Relaxed structures: SrMgCu2Si2

In SrMgCu2Si2, every Cu atom was replaced by Co, Ag or Au. Each began in the structure of SrMgCu2Si2, and the atoms and the lattice relaxed within its symmetry.

SrMgCu2Si2 (P-3m1), relaxed in LDA (VASP):
{"group": "P-3m1", "cell": {"a": 4.103, "c": 7.14}, "sites": [["Cu", "2d", "1/3", "2/3", 0.3305], ["Mg", "1b", 0, 0, 0.5], ["Si", "2d", "1/3", "2/3", 0.7057], ["Sr", "1a", 0, 0, 0]]}

SrMgCu2Si2 (P-3m1), relaxed in r2SCAN+rVV10 (our DFT code):
{"group": "P-3m1", "cell": {"a": 4.152, "c": 7.255}, "sites": [["Cu", "2d", "1/3", "2/3", 0.3323], ["Mg", "1b", 0, 0, 0.5], ["Si", "2d", "1/3", "2/3", 0.7026], ["Sr", "1a", 0, 0, 0]]}

SrMgCu2Si2 (P-3m1), relaxed in HSE06 (our DFT code):
{"group": "P-3m1", "cell": {"a": 4.19, "c": 7.302}, "sites": [["Cu", "2d", "1/3", "2/3", 0.3335], ["Mg", "1b", 0, 0, 0.5], ["Si", "2d", "1/3", "2/3", 0.7038], ["Sr", "1a", 0, 0, 0]]}

SrMgCu2Si2 (P-3m1), relaxed in HSEsol (our DFT code):
{"group": "P-3m1", "cell": {"a": 4.152, "c": 7.221}, "sites": [["Cu", "2d", "1/3", "2/3", 0.3333], ["Mg", "1b", 0, 0, 0.5], ["Si", "2d", "1/3", "2/3", 0.704], ["Sr", "1a", 0, 0, 0]]}

SrMgCo2Si2 (P-3m1), spin-polarized, relaxed in PBEsol (our DFT code):
{"group": "P-3m1", "cell": {"a": 4.052, "c": 7.1}, "sites": [["Co", "2d", "1/3", "2/3", 0.3726], ["Mg", "1b", 0, 0, 0.5], ["Si", "2d", "1/3", "2/3", 0.6949], ["Sr", "1a", 0, 0, 0]]}

SrMgCo2Si2 (P-3m1), spin-polarized, relaxed in LDA (VASP):
{"group": "P-3m1", "cell": {"a": 4.013, "c": 7.05}, "sites": [["Co", "2d", "1/3", "2/3", 0.3732], ["Mg", "1b", 0, 0, 0.5], ["Si", "2d", "1/3", "2/3", 0.696], ["Sr", "1a", 0, 0, 0]]}

SrMgCo2Si2 (P-3m1), spin-polarized, relaxed in r2SCAN+rVV10 (our DFT code):
{"group": "P-3m1", "cell": {"a": 4.067, "c": 7.16}, "sites": [["Co", "2d", "1/3", "2/3", 0.3714], ["Mg", "1b", 0, 0, 0.5], ["Si", "2d", "1/3", "2/3", 0.6924], ["Sr", "1a", 0, 0, 0]]}

SrMgCo2Si2 (P-3m1), spin-polarized, relaxed in HSE06 (our DFT code) (doubtful):
{"group": "P-3m1", "cell": {"a": 4.219, "c": 7.333}, "sites": [["Co", "2d", "1/3", "2/3", 0.3578], ["Mg", "1b", 0, 0, 0.5], ["Si", "2d", "1/3", "2/3", 0.6983], ["Sr", "1a", 0, 0, 0]]}

SrMgCo2Si2 (P-3m1), spin-polarized, relaxed in HSEsol (our DFT code) (doubtful):
{"group": "P-3m1", "cell": {"a": 4.143, "c": 7.222}, "sites": [["Co", "2d", "1/3", "2/3", 0.3613], ["Mg", "1b", 0, 0, 0.5], ["Si", "2d", "1/3", "2/3", 0.6927], ["Sr", "1a", 0, 0, 0]]}

SrMgAg2Si2 (P-3m1), relaxed in LDA (VASP):
{"group": "P-3m1", "cell": {"a": 4.329, "c": 7.227}, "sites": [["Ag", "2d", "1/3", "2/3", 0.3239], ["Mg", "1b", 0, 0, 0.5], ["Si", "2d", "1/3", "2/3", 0.7204], ["Sr", "1a", 0, 0, 0]]}

SrMgAg2Si2 (P-3m1), relaxed in r2SCAN+rVV10 (our DFT code):
{"group": "P-3m1", "cell": {"a": 4.385, "c": 7.382}, "sites": [["Ag", "2d", "1/3", "2/3", 0.3248], ["Mg", "1b", 0, 0, 0.5], ["Si", "2d", "1/3", "2/3", 0.7184], ["Sr", "1a", 0, 0, 0]]}

SrMgAg2Si2 (P-3m1), relaxed in HSE06 (our DFT code):
{"group": "P-3m1", "cell": {"a": 4.418, "c": 7.404}, "sites": [["Ag", "2d", "1/3", "2/3", 0.3266], ["Mg", "1b", 0, 0, 0.5], ["Si", "2d", "1/3", "2/3", 0.7175], ["Sr", "1a", 0, 0, 0]]}

SrMgAg2Si2 (P-3m1), relaxed in HSEsol (our DFT code):
{"group": "P-3m1", "cell": {"a": 4.377, "c": 7.314}, "sites": [["Ag", "2d", "1/3", "2/3", 0.3263], ["Mg", "1b", 0, 0, 0.5], ["Si", "2d", "1/3", "2/3", 0.7176], ["Sr", "1a", 0, 0, 0]]}

SrMgAu2Si2 (P-3m1), relaxed in r2SCAN (our DFT code):
{"group": "P-3m1", "cell": {"a": 4.332, "c": 7.505}, "sites": [["Au", "2d", "1/3", "2/3", 0.3127], ["Mg", "1b", 0, 0, 0.5], ["Si", "2d", "1/3", "2/3", 0.7124], ["Sr", "1a", 0, 0, 0]]}

SrMgAu2Si2 (P-3m1), relaxed in PBEsol (our DFT code):
{"group": "P-3m1", "cell": {"a": 4.321, "c": 7.363}, "sites": [["Au", "2d", "1/3", "2/3", 0.313], ["Mg", "1b", 0, 0, 0.5], ["Si", "2d", "1/3", "2/3", 0.7139], ["Sr", "1a", 0, 0, 0]]}

SrMgAu2Si2 (P-3m1), relaxed in LDA (VASP):
{"group": "P-3m1", "cell": {"a": 4.294, "c": 7.272}, "sites": [["Au", "2d", "1/3", "2/3", 0.3134], ["Mg", "1b", 0, 0, 0.5], ["Si", "2d", "1/3", "2/3", 0.7146], ["Sr", "1a", 0, 0, 0]]}

SrMgAu2Si2 (P-3m1), relaxed in r2SCAN+rVV10 (our DFT code):
{"group": "P-3m1", "cell": {"a": 4.324, "c": 7.433}, "sites": [["Au", "2d", "1/3", "2/3", 0.313], ["Mg", "1b", 0, 0, 0.5], ["Si", "2d", "1/3", "2/3", 0.7127], ["Sr", "1a", 0, 0, 0]]}

SrMgAu2Si2 (P-3m1), relaxed in HSEsol (our DFT code):
{"group": "P-3m1", "cell": {"a": 4.323, "c": 7.321}, "sites": [["Au", "2d", "1/3", "2/3", 0.3163], ["Mg", "1b", 0, 0, 0.5], ["Si", "2d", "1/3", "2/3", 0.7112], ["Sr", "1a", 0, 0, 0]]}

SrMgAu2Si2 (P-3m1), held on the lattice of SrMgCu2Si2, relaxed in r2SCAN (our DFT code):
{"group": "P-3m1", "cell": {"a": 4.163, "c": 7.293}, "sites": [["Au", "2d", "1/3", "2/3", 0.3103], ["Mg", "1b", 0, 0, 0.5], ["Si", "2d", "1/3", "2/3", 0.718], ["Sr", "1a", 0, 0, 0]]}

SrMgAu2Si2 (P-3m1), held on the lattice of SrMgCu2Si2, relaxed in PBEsol (our DFT code):
{"group": "P-3m1", "cell": {"a": 4.142, "c": 7.203}, "sites": [["Au", "2d", "1/3", "2/3", 0.3106], ["Mg", "1b", 0, 0, 0.5], ["Si", "2d", "1/3", "2/3", 0.7218], ["Sr", "1a", 0, 0, 0]]}

SrMgAu2Si2 (P-3m1), held on the lattice of SrMgCu2Si2, relaxed in LDA (VASP):
{"group": "P-3m1", "cell": {"a": 4.103, "c": 7.138}, "sites": [["Au", "2d", "1/3", "2/3", 0.3117], ["Mg", "1b", 0, 0, 0.5], ["Si", "2d", "1/3", "2/3", 0.724], ["Sr", "1a", 0, 0, 0]]}

SrMgAu2Si2 (P-3m1), held on the lattice of SrMgCu2Si2, relaxed in r2SCAN+rVV10 (our DFT code):
{"group": "P-3m1", "cell": {"a": 4.152, "c": 7.255}, "sites": [["Au", "2d", "1/3", "2/3", 0.3106], ["Mg", "1b", 0, 0, 0.5], ["Si", "2d", "1/3", "2/3", 0.7188], ["Sr", "1a", 0, 0, 0]]}

SrMgAu2Si2 (P-3m1), held on the lattice of SrMgCu2Si2, relaxed in HSE06 (our DFT code):
{"group": "P-3m1", "cell": {"a": 4.19, "c": 7.302}, "sites": [["Au", "2d", "1/3", "2/3", 0.3126], ["Mg", "1b", 0, 0, 0.5], ["Si", "2d", "1/3", "2/3", 0.7191], ["Sr", "1a", 0, 0, 0]]}

SrMgAu2Si2 (P-3m1), held on the lattice of SrMgCu2Si2, relaxed in HSEsol (our DFT code):
{"group": "P-3m1", "cell": {"a": 4.152, "c": 7.222}, "sites": [["Au", "2d", "1/3", "2/3", 0.3122], ["Mg", "1b", 0, 0, 0.5], ["Si", "2d", "1/3", "2/3", 0.7195], ["Sr", "1a", 0, 0, 0]]}
